Relaxed structures: Si3GeSn2

In Si3GeSn2, every Si atom was replaced by Ti, Ta or Pb. Each began in the structure of Si3GeSn2, and the atoms and the lattice relaxed within its symmetry.

Si3GeSn2 (P3m1), unstable to distortion according to a learned potential, relaxed in r2SCAN (VASP):
{"group": "P3m1", "cell": {"a": 4.093, "c": 10.314}, "sites": [["Ge", "1b", "1/3", "2/3", 0.8908], ["Si", "1a", 0, 0, 0.5258], ["Si", "1c", "2/3", "1/3", 0.5918], ["Si", "1c", "2/3", "1/3", 0.8202], ["Sn", "1a", 0, 0, 0.2748], ["Sn", "1b", "1/3", "2/3", 0.1466]]}

Si3GeSn2 (P3m1), unstable to distortion according to a learned potential, relaxed in PBE (GPAW):
{"group": "P3m1", "cell": {"a": 4.124, "c": 10.452}, "sites": [["Ge", "1b", "1/3", "2/3", 0.8902], ["Si", "1a", 0, 0, 0.5265], ["Si", "1c", "2/3", "1/3", 0.592], ["Si", "1c", "2/3", "1/3", 0.8189], ["Sn", "1a", 0, 0, 0.2762], ["Sn", "1b", "1/3", "2/3", 0.1463]]}

Si3GeSn2 (P3m1), unstable to distortion according to a learned potential, relaxed in SCAN (VASP):
{"group": "P3m1", "cell": {"a": 4.078, "c": 10.328}, "sites": [["Ge", "1b", "1/3", "2/3", 0.8905], ["Si", "1a", 0, 0, 0.5262], ["Si", "1c", "2/3", "1/3", 0.5922], ["Si", "1c", "2/3", "1/3", 0.82], ["Sn", "1a", 0, 0, 0.2747], ["Sn", "1b", "1/3", "2/3", 0.1463]]}

Si3GeSn2 (P3m1), unstable to distortion according to a learned potential, relaxed in PBEsol (SIESTA):
{"group": "P3m1", "cell": {"a": 4.102, "c": 10.367}, "sites": [["Ge", "1b", "1/3", "2/3", 0.8898], ["Si", "1a", 0, 0, 0.5272], ["Si", "1c", "2/3", "1/3", 0.5911], ["Si", "1c", "2/3", "1/3", 0.8195], ["Sn", "1a", 0, 0, 0.2764], ["Sn", "1b", "1/3", "2/3", 0.1461]]}

Ta3GeSn2 (P3m1), unstable to distortion according to a learned potential, relaxed in PBE (GPAW):
{"group": "P3m1", "cell": {"a": 4.485, "c": 7.961}, "sites": [["Ge", "1b", "1/3", "2/3", 0.7163], ["Sn", "1a", 0, 0, 0.3247], ["Sn", "1b", "1/3", "2/3", 0.1212], ["Ta", "1a", 0, 0, 0.6921], ["Ta", "1c", "2/3", "1/3", 0.5353], ["Ta", "1c", "2/3", "1/3", 0.8605]]}

Ta3GeSn2 (P3m1), unstable to distortion according to a learned potential, relaxed in SCAN (VASP):
{"group": "P3m1", "cell": {"a": 4.423, "c": 7.887}, "sites": [["Ge", "1b", "1/3", "2/3", 0.7173], ["Sn", "1a", 0, 0, 0.3218], ["Sn", "1b", "1/3", "2/3", 0.1216], ["Ta", "1a", 0, 0, 0.6904], ["Ta", "1c", "2/3", "1/3", 0.5386], ["Ta", "1c", "2/3", "1/3", 0.8604]]}

Pb3GeSn2 (P3m1), unstable to distortion according to a learned potential, relaxed in r2SCAN (VASP):
{"group": "P3m1", "cell": {"a": 4.657, "c": 11.607}, "sites": [["Ge", "1b", "1/3", "2/3", 0.9246], ["Pb", "1a", 0, 0, 0.4886], ["Pb", "1c", "2/3", "1/3", 0.5931], ["Pb", "1c", "2/3", "1/3", 0.8521], ["Sn", "1a", 0, 0, 0.2373], ["Sn", "1b", "1/3", "2/3", 0.1543]]}

Pb3GeSn2 (P3m1), unstable to distortion according to a learned potential, relaxed in PBE (GPAW):
{"group": "P3m1", "cell": {"a": 4.715, "c": 11.719}, "sites": [["Ge", "1b", "1/3", "2/3", 0.9241], ["Pb", "1a", 0, 0, 0.4886], ["Pb", "1c", "2/3", "1/3", 0.5932], ["Pb", "1c", "2/3", "1/3", 0.8528], ["Sn", "1a", 0, 0, 0.237], ["Sn", "1b", "1/3", "2/3", 0.1544]]}

Pb3GeSn2 (P3m1), unstable to distortion according to a learned potential, relaxed in SCAN (VASP):
{"group": "P3m1", "cell": {"a": 4.644, "c": 11.511}, "sites": [["Ge", "1b", "1/3", "2/3", 0.9231], ["Pb", "1a", 0, 0, 0.4905], ["Pb", "1c", "2/3", "1/3", 0.5921], ["Pb", "1c", "2/3", "1/3", 0.8508], ["Sn", "1a", 0, 0, 0.2387], ["Sn", "1b", "1/3", "2/3", 0.1548]]}

Pb3GeSn2 (P3m1), unstable to distortion according to a learned potential, relaxed in PBEsol (SIESTA):
{"group": "P3m1", "cell": {"a": 4.663, "c": 11.622}, "sites": [["Ge", "1b", "1/3", "2/3", 0.924], ["Pb", "1a", 0, 0, 0.4883], ["Pb", "1c", "2/3", "1/3", 0.5937], ["Pb", "1c", "2/3", "1/3", 0.8524], ["Sn", "1a", 0, 0, 0.2372], ["Sn", "1b", "1/3", "2/3", 0.1545]]}
